Magnetic moments of CsVSiO4 (P63)

The starting structure is that of KAlSiO4 (P63), with Al replaced by V, and K replaced by Cs.

Method
VASP relaxed the atoms and the lattice in PBE+U, with PBE PAW potentials (O, Si, V_pv, Cs_sv), a 520 eV cutoff, Gaussian smearing of 0.05 eV, U = 3.25 eV on V d and 5×5×3 k-points along the computed cell's own vectors. r2SCAN was run once at that geometry, with no U, from the same starting spins. The spins are collinear and spin–orbit coupling is left out, so no moment has an orbital part. An atom's moment is the part within a sphere round it, so the atoms' moments needn't add up to the cell's. In a test, such moments on V to Ni lay typically 0.2 to 0.4 μB from measured ordered moments. In a test, a search of spin orders like the one below ended with antiparallel spins for three in four known antiferromagnets, and with parallel ones for seven in eight ferromagnets.

Computing times, on virtual CPUs of a shared server
Method | k-points | Work | Runs | Total CPU time
PBE+U (VASP) | 5×5×3 | 1 cell of 14 atoms, relaxed | 6 | 2.8 h
r2SCAN (VASP) | 5×5×3 | 1 cell of 14 atoms, fixed geometry | 1 | 13 min
A total includes any relaxation, mostly from another method's geometry, and further runs for band edges, spin states, other properties or references, whose cells and meshes can differ.

The PBE+U formation energy is against the pure elements, each relaxed by the same method but with no U on V. It includes the fitted corrections of Wang et al. (2021) that the Materials Project uses: −0.687 eV for each O and −1.700 eV for each V. In a test on known compounds, such values lay typically 0.05 eV per atom from measured enthalpies, and over 0.18 in one case of ten. It doesn't show whether the crystal is stable against other compounds.

Structure
The crystal is hexagonal (P63). Its 14-atom cell in fractional coordinates:
a, b, c = 5.625, 5.625, 9.33 Å; α, β, γ = 90°, 90°, 120°
O 0.9708 0.5726 0.9864
O 0.3982 0.9708 0.4864
O 0.5726 0.6018 0.4864
O 0.4274 0.3982 0.9864
O 0.6018 0.0292 0.9864
O 0.0292 0.4274 0.4864
O 0.6667 0.3333 0.7544
O 0.3333 0.6667 0.2544
Si 0.6667 0.3333 0.9308
Si 0.3333 0.6667 0.4308
V 0.3333 0.6667 0.0492
V 0.6667 0.3333 0.5492
Cs 0 0 0.7469
Cs 0 0 0.2469

Spin moments in μB, in the same order of atoms:
PBE+U: 0.00 0.00 0.00 0.00 0.00 0.00 0.01 0.01 0.00 0.00 1.86 1.86 0.00 0.00
r2SCAN: 0.01 0.01 0.01 0.01 0.01 0.01 0.01 0.01 0.00 0.00 1.81 1.81 0.00 0.00

Results
Net spin moment of the 14-atom cell: PBE+U gives 4.00 μB, r2SCAN gives 4.00 μB
Formation energy: PBE+U gives −2.744 eV/atom
Volume: PBE+U gives 18.26 Å³ per atom

In PBE+U the state given has parallel spins, and a gap at the computed k-points. Its spins started with sizes of 3 μB on V. The crystal was first relaxed from a start with parallel spins, and two other patterns of signs were then tried at that geometry. The first state is the one given. The nearest other had antiparallel spins that cancel, and lay within 1 meV per atom of V of it, above or below. So small a difference leaves the true order open. The relaxation kept the symmetry of the atoms and their starting spins. Any distortions of under 0.02 Å were then averaged out.